Hexagonal SrCo2Al9 from first principles

The starting structure is Materials Project mp-16491.

Method
VASP relaxed the atoms and the lattice in PBE, with PBE PAW potentials (Al, Co, Sr_sv), a 520 eV cutoff, Gaussian smearing of 0.1 eV and 4×4×7 k-points along the computed cell's own vectors. The spins are collinear and spin–orbit coupling is left out, so no moment has an orbital part. An atom's moment is the part within a sphere round it, so the atoms' moments needn't add up to the cell's.

Computing times, on virtual CPUs of a shared server
Method | k-points | Work | Runs | Total CPU time
PBE (VASP) | 4×4×7 | 1 cell of 12 atoms, relaxed | 6 | 2.7 h
A total includes any relaxation, mostly from another method's geometry, and further runs for band edges, spin states, other properties or references, whose cells and meshes can differ.

The PBE formation energy is against the pure elements, each relaxed by the same method, and has no fitted corrections. In a test on known compounds, such values lay typically 0.05 eV per atom from measured enthalpies, and over 0.18 in one case of ten. It doesn't show whether the crystal is stable against other compounds.

Structure
The crystal is hexagonal (P6/mmm). Its 12-atom cell in fractional coordinates:
a, b, c = 7.905, 7.905, 3.911 Å; α, β, γ = 90°, 90°, 120°
Al 0.5 0 0
Al 0.5 0.5 0
Al 0 0.5 0
Al 0.214 0.428 0.5
Al 0.786 0.214 0.5
Al 0.428 0.214 0.5
Al 0.572 0.786 0.5
Al 0.214 0.786 0.5
Al 0.786 0.572 0.5
Co 0.3333 0.6667 0
Co 0.6667 0.3333 0
Sr 0 0 0

Spin moments in μB, in the same order of atoms:
PBE: 0.00 0.00 0.00 0.00 0.00 0.00 0.00 0.00 0.00 0.00 0.00 0.00

Results
Property | Method and value
Net spin moment of the 12-atom cell | PBE gives 0.00 μB
Formation energy | PBE gives −0.405 eV/atom
Volume | PBE gives 17.64 Å³ per atom

In PBE the state given has no atom with a moment of 0.1 μB or more, and no gap or one of under 0.1 eV. Its spins started with sizes of 2.5 μB on Co. The crystal was first relaxed from a start with parallel spins, and two other patterns of signs were then tried at that geometry. Both ended with much the same moments as the first. An order that wasn't tried may lie lower. The relaxation kept the symmetry of the atoms and their starting spins. Any distortions of under 0.02 Å were then averaged out.

Experiment
The measured lattice constant a is 7.8995 Å (Ryżyńska et al., 2020; one of 2 reports), while PBE gives 7.905 Å. The measured lattice constant c is 3.9159 Å (Ryżyńska et al., 2020; one of 2 reports), while PBE gives 3.911 Å.